Relaxed structures: Ti2Al

In Ti2Al, every Ti atom was replaced by Zr, Hf or Ta. Each began in the structure of Ti2Al, and the atoms and the lattice relaxed within its symmetry.

Ti2Al (P-62m), relaxed in SOGGA (VASP):
{"group": "P-62m", "cell": {"a": 4.994, "c": 4.512}, "sites": [["Al", "2c", "1/3", "2/3", 0], ["Ti", "1a", 0, 0, 0], ["Ti", "3g", 0, 0.3729, 0.5]]}

Ti2Al (P-62m), relaxed in r2SCAN+rVV10 (VASP):
{"group": "P-62m", "cell": {"a": 5.036, "c": 4.527}, "sites": [["Al", "2c", "1/3", "2/3", 0], ["Ti", "1a", 0, 0, 0], ["Ti", "3g", 0, 0.375, 0.5]]}

Ti2Al (P-62m), relaxed in BLYP (SIESTA):
{"group": "P-62m", "cell": {"a": 5.125, "c": 4.595}, "sites": [["Al", "2c", "1/3", "2/3", 0], ["Ti", "1a", 0, 0, 0], ["Ti", "3g", 0, 0.3744, 0.5]]}

Zr2Al (P-62m), relaxed in r2SCAN (our DFT code):
{"group": "P-62m", "cell": {"a": 5.526, "c": 4.791}, "sites": [["Al", "2c", "1/3", "2/3", 0], ["Zr", "1a", 0, 0, 0], ["Zr", "3g", 0, 0.3806, 0.5]]}

Zr2Al (P-62m), relaxed in PBEsol (our DFT code):
{"group": "P-62m", "cell": {"a": 5.44, "c": 4.788}, "sites": [["Al", "2c", "1/3", "2/3", 0], ["Zr", "1a", 0, 0, 0], ["Zr", "3g", 0, 0.3762, 0.5]]}

Zr2Al (P-62m), relaxed in LDA (VASP):
{"group": "P-62m", "cell": {"a": 5.388, "c": 4.767}, "sites": [["Al", "2c", "1/3", "2/3", 0], ["Zr", "1a", 0, 0, 0], ["Zr", "3g", 0, 0.3761, 0.5]]}

Zr2Al (P-62m), relaxed in r2SCAN+rVV10 (VASP):
{"group": "P-62m", "cell": {"a": 5.509, "c": 4.786}, "sites": [["Al", "2c", "1/3", "2/3", 0], ["Zr", "1a", 0, 0, 0], ["Zr", "3g", 0, 0.38, 0.5]]}

Zr2Al (P-62m), relaxed in HSE06 (our DFT code):
{"group": "P-62m", "cell": {"a": 5.559, "c": 4.737}, "sites": [["Al", "2c", "1/3", "2/3", 0], ["Zr", "1a", 0, 0, 0], ["Zr", "3g", 0, 0.3817, 0.5]]}

Hf2Al (P-62m), relaxed in PBEsol (our DFT code):
{"group": "P-62m", "cell": {"a": 5.387, "c": 4.725}, "sites": [["Al", "2c", "1/3", "2/3", 0], ["Hf", "1a", 0, 0, 0], ["Hf", "3g", 0, 0.3699, 0.5]]}

Hf2Al (P-62m), relaxed in SOGGA (VASP):
{"group": "P-62m", "cell": {"a": 5.371, "c": 4.728}, "sites": [["Al", "2c", "1/3", "2/3", 0], ["Hf", "1a", 0, 0, 0], ["Hf", "3g", 0, 0.3692, 0.5]]}

Hf2Al (P-62m), relaxed in LDA (VASP):
{"group": "P-62m", "cell": {"a": 5.326, "c": 4.696}, "sites": [["Al", "2c", "1/3", "2/3", 0], ["Hf", "1a", 0, 0, 0], ["Hf", "3g", 0, 0.3692, 0.5]]}

Hf2Al (P-62m), relaxed in r2SCAN+rVV10 (VASP):
{"group": "P-62m", "cell": {"a": 5.413, "c": 4.735}, "sites": [["Al", "2c", "1/3", "2/3", 0], ["Hf", "1a", 0, 0, 0], ["Hf", "3g", 0, 0.3725, 0.5]]}

Hf2Al (P-62m), relaxed in HSE06 (our DFT code):
{"group": "P-62m", "cell": {"a": 5.493, "c": 4.706}, "sites": [["Al", "2c", "1/3", "2/3", 0], ["Hf", "1a", 0, 0, 0], ["Hf", "3g", 0, 0.3772, 0.5]]}

Hf2Al (P-62m), relaxed in BLYP (SIESTA):
{"group": "P-62m", "cell": {"a": 5.535, "c": 4.777}, "sites": [["Al", "2c", "1/3", "2/3", 0], ["Hf", "1a", 0, 0, 0], ["Hf", "3g", 0, 0.3703, 0.5]]}

Ta2Al (P-62m), relaxed in r2SCAN (our DFT code):
{"group": "P-62m", "cell": {"a": 5.078, "c": 4.659}, "sites": [["Al", "2c", "1/3", "2/3", 0], ["Ta", "1a", 0, 0, 0], ["Ta", "3g", 0, 0.3421, 0.5]]}

Ta2Al (P-62m), relaxed in PBEsol (our DFT code):
{"group": "P-62m", "cell": {"a": 5.055, "c": 4.628}, "sites": [["Al", "2c", "1/3", "2/3", 0], ["Ta", "1a", 0, 0, 0], ["Ta", "3g", 0, 0.3414, 0.5]]}

Ta2Al (P-62m), relaxed in LDA (VASP):
{"group": "P-62m", "cell": {"a": 5.025, "c": 4.594}, "sites": [["Al", "2c", "1/3", "2/3", 0], ["Ta", "1a", 0, 0, 0], ["Ta", "3g", 0, 0.3419, 0.5]]}

Ta2Al (P-62m), relaxed in r2SCAN+rVV10 (VASP):
{"group": "P-62m", "cell": {"a": 5.071, "c": 4.654}, "sites": [["Al", "2c", "1/3", "2/3", 0], ["Ta", "1a", 0, 0, 0], ["Ta", "3g", 0, 0.3423, 0.5]]}

Ta2Al (P-62m), relaxed in HSE06 (our DFT code):
{"group": "P-62m", "cell": {"a": 5.083, "c": 4.664}, "sites": [["Al", "2c", "1/3", "2/3", 0], ["Ta", "1a", 0, 0, 0], ["Ta", "3g", 0, 0.3418, 0.5]]}

Hf2Al (P-62m), held on the lattice of Ti2Al, relaxed in r2SCAN (our DFT code):
{"group": "P-62m", "cell": {"a": 5.045, "c": 4.538}, "sites": [["Al", "2c", "1/3", "2/3", 0], ["Hf", "1a", 0, 0, 0], ["Hf", "3g", 0, 0.3681, 0.5]]}

Hf2Al (P-62m), held on the lattice of Ti2Al, relaxed in PBEsol (our DFT code):
{"group": "P-62m", "cell": {"a": 5.005, "c": 4.517}, "sites": [["Al", "2c", "1/3", "2/3", 0], ["Hf", "1a", 0, 0, 0], ["Hf", "3g", 0, 0.3645, 0.5]]}

Hf2Al (P-62m), held on the lattice of Ti2Al, relaxed in LDA (VASP):
{"group": "P-62m", "cell": {"a": 4.946, "c": 4.486}, "sites": [["Al", "2c", "1/3", "2/3", 0], ["Hf", "1a", 0, 0, 0], ["Hf", "3g", 0, 0.3648, 0.5]]}

Hf2Al (P-62m), held on the lattice of Ti2Al, relaxed in r2SCAN+rVV10 (VASP):
{"group": "P-62m", "cell": {"a": 5.036, "c": 4.527}, "sites": [["Al", "2c", "1/3", "2/3", 0], ["Hf", "1a", 0, 0, 0], ["Hf", "3g", 0, 0.3679, 0.5]]}

Hf2Al (P-62m), held on the lattice of Ti2Al, relaxed in HSE06 (our DFT code):
{"group": "P-62m", "cell": {"a": 5.057, "c": 4.489}, "sites": [["Al", "2c", "1/3", "2/3", 0], ["Hf", "1a", 0, 0, 0], ["Hf", "3g", 0, 0.3702, 0.5]]}
